Orthorhombic CaAgZnSi2 from first principles

This crystal was built from CaAgZnSi2 (I-4m2) by rearranging the Zn and Ag atoms into a pattern of space group F222.

How was it computed?
We optimised the atoms and lattice with plane-wave r2SCAN in our DFT code, keeping the symmetry. For comparison we relaxed it with PBEsol (our DFT code) and the machine-learned potential SevenNet-l3i5.

Computing times, on virtual CPUs of a shared AMD EPYC server
Method | k-points | One run
r2SCAN (our DFT code) | 6×6×6 | 3.6 min on 1 CPU
r2SCAN (GPAW) | 6×6×6 | not given
PBEsol (our DFT code) | 6×6×6 | 2.3 min on 1 CPU
SCAN+rVV10 (VASP) | 6×6×6 | not given
r2SCAN+SOC (our DFT code) | 6×6×6 | 2.7 min on 4 CPUs
HSE06 (our DFT code) | 6×6×6 | 2.4 min on 12 CPUs
SevenNet-l3i5 | n/a | under 1 s on 1 CPU
One run is the wall time to compute the 15-atom cell from scratch, at fixed geometry with those k-points, plus any analysis of its bands, orbitals and charges, which differs between methods.

The density of states is a broadened average over interpolated bands, and can be 20% or more from the value at the Fermi level itself. The k-mesh alone can make changes of about 3% in the density of states, so its trend here is hardly resolved.

What does the calculation predict?
Method | Formation energy (eV/atom) | Volume per atom (Å³) | Bulk modulus (GPa) | Density of states within 0.4 eV of E_F (states/eV per atom)
r2SCAN | −0.340 | 18.41 | n/a | 0.20
PBEsol | −0.364 | 17.96 | n/a | 0.21
SevenNet-l3i5 | −0.315 | 18.72 | 71 | n/a

It has no band gap in r2SCAN. It has none in HSE06 either.

What is known of its stability?
At 0 K, SevenNet-l3i5 finds no imaginary vibration in a supercell of 60 atoms.

Where are the atoms?
data_CaAgZnSi2
_symmetry_space_group_name_H-M 'F222'
_symmetry_Int_Tables_number 22
_cell_length_a 5.916
_cell_length_b 10.467
_cell_length_c 17.839
_cell_angle_alpha 90
_cell_angle_beta 90
_cell_angle_gamma 90
loop_
_atom_site_label
_atom_site_fract_x
_atom_site_fract_y
_atom_site_fract_z
Si1 0 0.3898 0
Si2 0.0079 0.1106 0.8336
Ca1 0 0 0
Ca2 0 0 0.3334
Zn1 0.25 0.25 0.5816
Ag1 0.25 0.25 0.25
Ag2 0.25 0.25 0.084
Zn2 0.25 0.25 0.75